Relaxed structures: Y2H2BrI3

The Br and I atoms of Y2H2BrI3 were arranged in different patterns on the sites that they share. All patterns used one cell of 16 atoms with 8 of these sites, and the atoms and the lattice relaxed.

Y2H2BrI3 (P3m1), P3m1 order with 20% unlike pairs, relaxed in HSE06+D3 (VASP):
{"group": "P3m1", "cell": {"a": 3.937, "c": 15.461}, "sites": [["Br", "1c", "2/3", "1/3", 0.3692], ["H", "1b", "1/3", "2/3", 0.491], ["H", "1c", "2/3", "1/3", 0.0029], ["I", "1b", "1/3", "2/3", 0.1396], ["I", "1b", "1/3", "2/3", 0.8665], ["I", "1c", "2/3", "1/3", 0.6259], ["Y", "1a", 0, 0, 0.0031], ["Y", "1a", 0, 0, 0.4887]]}

Y2H2BrI3 (P3m1), P3m1 order with 20% unlike pairs, relaxed in rev-vdW-DF2 (VASP):
{"group": "P3m1", "cell": {"a": 3.934, "c": 15.018}, "sites": [["Br", "1a", 0, 0, 0.6358], ["H", "1a", 0, 0, 0.9969], ["H", "1c", "2/3", "1/3", 0.5092], ["I", "1a", 0, 0, 0.3694], ["I", "1c", "2/3", "1/3", 0.1384], ["I", "1c", "2/3", "1/3", 0.8553], ["Y", "1b", "1/3", "2/3", 0.5116], ["Y", "1b", "1/3", "2/3", 0.9967]]}

Y2H2BrI3 (P3m1), P3m1 order with 20% unlike pairs, relaxed in r2SCAN+D3(BJ) (VASP):
{"group": "P3m1", "cell": {"a": 3.946, "c": 15.117}, "sites": [["Br", "1c", "2/3", "1/3", 0.6347], ["H", "1b", "1/3", "2/3", 0.5098], ["H", "1c", "2/3", "1/3", 0.9966], ["I", "1b", "1/3", "2/3", 0.137], ["I", "1b", "1/3", "2/3", 0.8561], ["I", "1c", "2/3", "1/3", 0.3708], ["Y", "1a", 0, 0, 0.5119], ["Y", "1a", 0, 0, 0.9964]]}

Y2H2BrI3 (P-3m1), P-3m1 order with 20% unlike pairs, relaxed in rev-vdW-DF2 (VASP):
{"group": "P-3m1", "cell": {"a": 3.934, "c": 30.029}, "sites": [["Br", "2d", "1/3", "2/3", 0.3091], ["H", "2d", "1/3", "2/3", 0.1285], ["H", "2d", "1/3", "2/3", 0.6276], ["I", "2d", "1/3", "2/3", 0.4423], ["I", "2d", "1/3", "2/3", 0.8007], ["I", "2d", "1/3", "2/3", 0.9423], ["Y", "2c", 0, 0, 0.1285], ["Y", "2c", 0, 0, 0.3711]]}

Y2H2BrI3 (P-3m1), P-3m1 order with 20% unlike pairs, relaxed in r2SCAN+D3(BJ) (VASP):
{"group": "P-3m1", "cell": {"a": 3.946, "c": 30.225}, "sites": [["Br", "2d", "1/3", "2/3", 0.3096], ["H", "2d", "1/3", "2/3", 0.1286], ["H", "2d", "1/3", "2/3", 0.6279], ["I", "2d", "1/3", "2/3", 0.4416], ["I", "2d", "1/3", "2/3", 0.8011], ["I", "2d", "1/3", "2/3", 0.9416], ["Y", "2c", 0, 0, 0.1287], ["Y", "2c", 0, 0, 0.3709]]}

Y2H2BrI3 (P-6m2), P3m1 order with 15% unlike pairs, relaxed in rev-vdW-DF2 (VASP):
{"group": "P-6m2", "cell": {"a": 3.933, "c": 30.042}, "sites": [["Br", "2i", "2/3", "1/3", 0.0625], ["H", "1c", "1/3", "2/3", 0], ["H", "1d", "1/3", "2/3", 0.5], ["H", "2i", "2/3", "1/3", 0.2433], ["I", "2h", "1/3", "2/3", 0.1725], ["I", "2h", "1/3", "2/3", 0.314], ["I", "2i", "2/3", "1/3", 0.4292], ["Y", "1a", 0, 0, 0], ["Y", "1b", 0, 0, 0.5], ["Y", "2g", 0, 0, 0.2433]]}

Y2H2BrI3 (P-6m2), P3m1 order with 15% unlike pairs, relaxed in r2SCAN+D3(BJ) (VASP):
{"group": "P-6m2", "cell": {"a": 3.945, "c": 30.239}, "sites": [["Br", "2i", "2/3", "1/3", 0.0618], ["H", "1c", "1/3", "2/3", 0], ["H", "1d", "1/3", "2/3", 0.5], ["H", "2i", "2/3", "1/3", 0.2429], ["I", "2h", "1/3", "2/3", 0.1727], ["I", "2h", "1/3", "2/3", 0.3131], ["I", "2i", "2/3", "1/3", 0.4298], ["Y", "1a", 0, 0, 0], ["Y", "1b", 0, 0, 0.5], ["Y", "2g", 0, 0, 0.2429]]}

Y2H2BrI3 (P-3m1), P-3m1 order with 5% unlike pairs, relaxed in HSE06+D3 (VASP):
{"group": "P-3m1", "cell": {"a": 3.937, "c": 30.895}, "sites": [["Br", "2d", "1/3", "2/3", 0.9459], ["H", "2d", "1/3", "2/3", 0.1151], ["H", "2d", "1/3", "2/3", 0.6288], ["I", "2d", "1/3", "2/3", 0.3029], ["I", "2d", "1/3", "2/3", 0.4395], ["I", "2d", "1/3", "2/3", 0.8175], ["Y", "2c", 0, 0, 0.1139], ["Y", "2c", 0, 0, 0.3712]]}

Y2H2BrI3 (P-3m1), P-3m1 order with 5% unlike pairs, relaxed in rev-vdW-DF2 (VASP):
{"group": "P-3m1", "cell": {"a": 3.933, "c": 30.026}, "sites": [["Br", "2d", "1/3", "2/3", 0.9481], ["H", "2d", "1/3", "2/3", 0.1152], ["H", "2d", "1/3", "2/3", 0.6285], ["I", "2d", "1/3", "2/3", 0.3007], ["I", "2d", "1/3", "2/3", 0.4423], ["I", "2d", "1/3", "2/3", 0.8149], ["Y", "2c", 0, 0, 0.1139], ["Y", "2c", 0, 0, 0.3715]]}

Y2H2BrI3 (P-3m1), P-3m1 order with 5% unlike pairs, relaxed in r2SCAN+D3(BJ) (VASP):
{"group": "P-3m1", "cell": {"a": 3.946, "c": 30.218}, "sites": [["Br", "2d", "1/3", "2/3", 0.9479], ["H", "2d", "1/3", "2/3", 0.1146], ["H", "2d", "1/3", "2/3", 0.6287], ["I", "2d", "1/3", "2/3", 0.301], ["I", "2d", "1/3", "2/3", 0.4416], ["I", "2d", "1/3", "2/3", 0.8159], ["Y", "2c", 0, 0, 0.1134], ["Y", "2c", 0, 0, 0.3713]]}
